Relaxed structures: Mg2CdZn2O5

One point defect at a time was put into Mg2CdZn2O5: O vacancy (next to 2 Mg and 2 Zn); Mg vacancy; Zn vacancy. The perfect cell has 30 atoms. Its lattice was held, and the atoms relaxed.

Mg2CdZn2O5 (C2), relaxed in r2SCAN+D3(BJ)-ATM:
{"group": "C2", "cell": {"a": 10.35, "b": 4.655, "c": 7.321, "beta": 134.97}, "sites": [["Cd", "2a", 0, 0.0035, 0], ["Mg", "4c", 0.0978, 0.4998, 0.4022], ["O", "2b", 0, 0.2525, 0.5], ["O", "4c", 0.1095, 0.7242, 0.8952], ["O", "4c", 0.216, 0.2736, 0.328], ["Zn", "4c", 0.1944, 0.9994, 0.7923]]}

A neutral O vacancy (next to 2 Mg and 2 Zn) in Mg2CdZn2O5 (C2), 30-atom cell, relaxed in r2SCAN:
29
Lattice="-5.1912 0 5.1884 5.1938 0 5.191 -5.1925 6.9989 -0.0013" pbc="T T T"
Mg -2.037 2.341 1.086
O -0.452 1.322 1.703
Zn -4.129 4.654 2.096
O -2.596 3.494 2.594
Zn -1.057 0.024 3.074
Zn -1.062 4.654 3.092
O 0.562 3.609 3.493
O -4.631 5.964 3.518
Mg -3.154 2.341 4.102
Mg -3.117 6.986 4.191
O -1.718 1.077 4.619
O -6.896 3.379 4.636
O -1.692 5.729 4.648
Cd -5.191 0.017 5.188
Cd 0.001 2.335 5.19
Cd -5.191 4.612 5.188
O -3.487 3.379 5.741
O -8.69 5.729 5.729
O 1.72 1.077 5.761
Mg -7.265 6.986 6.186
Mg -2.089 4.667 6.267
O -0.559 3.609 6.887
O -5.752 5.964 6.859
Zn 1.06 0.024 7.306
Zn -3.904 2.256 7.355
O -2.594 5.847 7.784
Zn -1.285 2.256 8.213
O 0.455 1.322 8.676
Mg -3.099 4.667 9.3

A neutral O vacancy (next to 2 Mg and 2 Zn) in Mg2CdZn2O5 (C2), 30-atom cell, relaxed in PBEsol:
29
Lattice="-5.1684 0 5.1924 5.1916 0 5.2156 -5.18 6.9902 -0.0116" pbc="T T T"
Mg -2.026 2.339 1.083
O -0.441 1.311 1.706
Zn -4.115 4.647 2.093
O -2.584 3.495 2.596
Zn -1.047 0.023 3.082
Zn -1.053 4.647 3.099
O 0.563 3.596 3.507
O -4.616 5.949 3.518
Mg -3.142 2.339 4.109
Mg -3.101 6.982 4.191
O -1.698 1.078 4.627
O -6.862 3.376 4.629
O -1.671 5.723 4.653
Cd -5.168 0.017 5.192
Cd 0.012 2.329 5.204
Cd -5.168 4.613 5.192
O -8.666 5.723 5.732
O 1.721 1.078 5.781
O -3.475 3.376 5.756
Mg -7.236 6.982 6.194
Mg -2.07 4.664 6.28
O -0.54 3.596 6.901
O -5.721 5.949 6.867
Zn 1.07 0.023 7.326
Zn -3.89 2.26 7.366
O -2.573 5.847 7.8
Zn -1.255 2.26 8.235
O 0.464 1.311 8.702
Mg -3.076 4.664 9.321

A neutral O vacancy (next to 2 Mg and 2 Zn) in Mg2CdZn2O5 (C2), 30-atom cell, relaxed in r2SCAN+D3(BJ)-ATM:
29
Lattice="-5.1787 0 5.1743 5.1802 0 5.1758 -5.1794 6.9818 -0.0008" pbc="T T T"
Mg -2.029 2.335 1.084
O -0.447 1.321 1.7
Zn -4.12 4.64 2.092
O -2.589 3.484 2.587
Zn -1.055 0.024 3.066
Zn -1.059 4.64 3.083
O 0.563 3.599 3.481
O -4.618 5.952 3.508
Mg -3.149 2.335 4.091
Mg -3.106 6.973 4.173
O -1.717 1.075 4.607
O -6.879 3.37 4.622
O -1.689 5.715 4.633
Cd -5.179 0.017 5.174
Cd 0.001 2.328 5.175
Cd -5.179 4.602 5.174
O 1.718 1.075 5.743
O -3.479 3.37 5.727
O -8.669 5.715 5.715
Mg -2.086 4.656 6.249
Mg -7.251 6.973 6.175
O -5.739 5.952 6.841
O -0.561 3.599 6.869
Zn 1.057 0.024 7.284
Zn -3.887 2.245 7.337
O -2.589 5.833 7.762
Zn -1.29 2.245 8.187
O 0.449 1.321 8.65
Mg -3.091 4.656 9.275

A neutral Mg vacancy in Mg2CdZn2O5 (C2), 30-atom cell, spin-polarized, relaxed in r2SCAN:
29
Lattice="-5.1912 0 5.1884 5.1938 0 5.191 -5.1925 6.9989 -0.0013" pbc="T T T"
Mg -2.054 2.365 1.06
O -0.546 1.304 1.684
Zn -4.088 4.644 2.053
O -2.584 3.501 2.59
Zn -1.128 0.021 3.068
Zn -1.069 4.669 3.095
O -4.819 5.85 3.351
O 0.549 3.602 3.499
Mg -3.1 2.346 4.116
O -1.713 1.046 4.63
O -6.858 3.424 4.651
O -1.514 5.536 4.728
Cd 0.028 2.253 5.143
Cd -5.147 4.743 5.16
Cd -0.042 6.98 5.213
O -3.526 3.41 5.711
O -8.68 5.724 5.72
O 1.658 1.155 5.951
Mg -2.103 4.623 6.313
Mg -7.291 6.993 6.271
O -0.512 3.574 6.869
O -5.743 5.949 6.88
Zn -4.124 2.336 7.264
Zn -4.142 6.995 7.332
O -2.526 1.344 7.605
O -2.631 5.809 7.798
Zn -1.063 2.34 8.321
O 0.537 1.286 8.749
Mg -3.108 4.658 9.322

A neutral Mg vacancy in Mg2CdZn2O5 (C2), 30-atom cell, spin-polarized, relaxed in PBEsol:
29
Lattice="-5.1684 0 5.1924 5.1916 0 5.2156 -5.18 6.9902 -0.0116" pbc="T T T"
Mg -2.049 2.361 1.056
O -0.536 1.29 1.684
Zn -4.08 4.644 2.059
O -2.572 3.505 2.592
Zn -1.106 0.013 3.079
Zn -1.058 4.661 3.108
O -4.795 5.84 3.366
O 0.55 3.579 3.509
Mg -3.088 2.345 4.121
O -1.692 1.046 4.634
O -6.826 3.421 4.644
O -1.49 5.529 4.732
Cd 0.041 2.249 5.164
Cd -5.129 4.744 5.157
Cd -0.034 6.964 5.226
O -3.519 3.411 5.721
O -8.652 5.717 5.725
O 1.655 1.16 5.972
Mg -2.084 4.623 6.323
Mg -7.258 6.987 6.277
O -0.491 3.563 6.882
O -5.709 5.929 6.89
Zn 1.061 0.003 7.35
Zn -4.099 2.331 7.271
O -2.503 1.355 7.615
O -2.612 5.812 7.815
Zn -1.046 2.34 8.338
O 0.542 1.277 8.78
Mg -3.088 4.654 9.341

A neutral Mg vacancy in Mg2CdZn2O5 (C2), 30-atom cell, spin-polarized, relaxed in r2SCAN+D3(BJ)-ATM:
29
Lattice="-5.1787 0 5.1743 5.1802 0 5.1758 -5.1794 6.9818 -0.0008" pbc="T T T"
Mg -2.049 2.359 1.054
O -0.545 1.303 1.68
Zn -4.079 4.634 2.049
O -2.579 3.489 2.581
Zn -1.122 0.022 3.062
Zn -1.072 4.658 3.086
O -4.791 5.849 3.346
O 0.544 3.597 3.492
Mg -3.092 2.339 4.106
O -1.71 1.042 4.622
O -6.839 3.42 4.638
O -1.529 5.53 4.71
Cd 0.033 2.241 5.128
Cd -5.129 4.735 5.143
Cd -0.051 6.964 5.195
O -3.517 3.398 5.698
O -8.664 5.713 5.704
O 1.664 1.139 5.918
Mg -2.099 4.611 6.295
Mg -7.279 6.975 6.26
O -0.511 3.564 6.847
O -5.73 5.935 6.861
Zn -4.115 2.329 7.249
Zn -4.128 6.977 7.307
O -2.526 1.333 7.599
O -2.621 5.794 7.777
Zn -1.061 2.334 8.297
O 0.537 1.282 8.72
Mg -3.101 4.648 9.297

A neutral Zn vacancy in Mg2CdZn2O5 (C2), 30-atom cell, spin-polarized, relaxed in r2SCAN:
29
Lattice="-5.1912 0 5.1884 5.1938 0 5.191 -5.1925 6.9989 -0.0013" pbc="T T T"
Mg -2.044 2.348 1.097
O -0.514 1.286 1.703
Zn -4.122 4.651 2.081
O -2.62 3.474 2.609
Zn -1.05 0.006 3.092
Zn -1.088 4.626 3.11
O 0.524 3.592 3.543
O -4.615 5.954 3.487
O -4.771 1.456 3.692
Mg -3.099 2.325 4.129
Mg -3.062 6.994 4.062
O -1.694 1.056 4.636
O -1.703 5.701 4.63
O -6.894 3.437 4.67
Cd 0.034 2.239 5.248
Cd -5.149 4.678 5.174
Cd -0.035 6.988 5.165
O 1.827 1.162 5.56
O -3.483 3.397 5.739
O -8.739 5.734 5.729
Mg -2.131 0.013 6.23
Mg -2.077 4.664 6.232
O -5.943 5.785 6.815
O -0.543 3.612 6.855
Zn -4.109 2.36 7.293
O -2.587 1.182 7.742
O -2.371 5.699 7.852
Zn -1.128 2.388 8.293
Mg -3.145 4.674 9.327

A neutral Zn vacancy in Mg2CdZn2O5 (C2), 30-atom cell, spin-polarized, relaxed in PBEsol:
29
Lattice="-5.1684 0 5.1924 5.1916 0 5.2156 -5.18 6.9902 -0.0116" pbc="T T T"
Mg -2.036 2.348 1.096
O -0.504 1.273 1.715
Zn -4.111 4.641 2.079
O -2.61 3.477 2.615
Zn -1.079 4.632 3.109
Zn -6.227 6.981 3.088
O 0.518 3.581 3.548
O -4.594 5.933 3.491
O -4.755 1.444 3.701
Mg 2.135 0.002 4.081
Mg -3.089 2.325 4.139
O -1.671 1.056 4.64
O -1.678 5.696 4.639
O -6.861 3.43 4.661
Cd -5.133 4.677 5.184
Cd -0.022 6.987 5.178
Cd 0.045 2.239 5.25
O 1.824 1.174 5.574
O -8.721 5.724 5.732
O -3.472 3.398 5.755
Mg -2.106 0.009 6.242
Mg -2.059 4.667 6.257
O -5.913 5.769 6.817
O -0.521 3.591 6.868
Zn -4.086 2.358 7.303
O -2.564 1.192 7.754
O -2.352 5.695 7.873
Zn -1.097 2.381 8.317
Mg -3.119 4.673 9.34

A neutral Zn vacancy in Mg2CdZn2O5 (C2), 30-atom cell, spin-polarized, relaxed in r2SCAN+D3(BJ)-ATM:
29
Lattice="-5.1787 0 5.1743 5.1802 0 5.1758 -5.1794 6.9818 -0.0008" pbc="T T T"
Mg -2.041 2.341 1.092
O -0.512 1.282 1.694
Zn -4.111 4.641 2.076
O -2.611 3.467 2.599
Zn -1.052 0.007 3.08
Zn -1.083 4.616 3.1
O 0.522 3.579 3.538
O -4.608 5.942 3.476
Mg -3.092 2.317 4.112
Mg -3.058 6.978 4.055
O -1.69 1.053 4.623
O -1.7 5.687 4.615
O -6.876 3.43 4.657
Cd -0.032 6.971 5.143
Cd 0.035 2.228 5.242
Cd -5.136 4.671 5.164
O 1.818 1.146 5.56
O -3.477 3.385 5.719
O -8.714 5.721 5.715
Mg -2.122 0.014 6.217
Mg -2.078 4.653 6.211
O -0.546 3.608 6.837
O -5.914 5.784 6.805
Zn -4.1 2.353 7.273
O -2.582 1.179 7.724
O -2.378 5.691 7.825
Zn -1.125 2.382 8.271
O 0.426 1.443 8.841
Mg -3.138 4.663 9.301
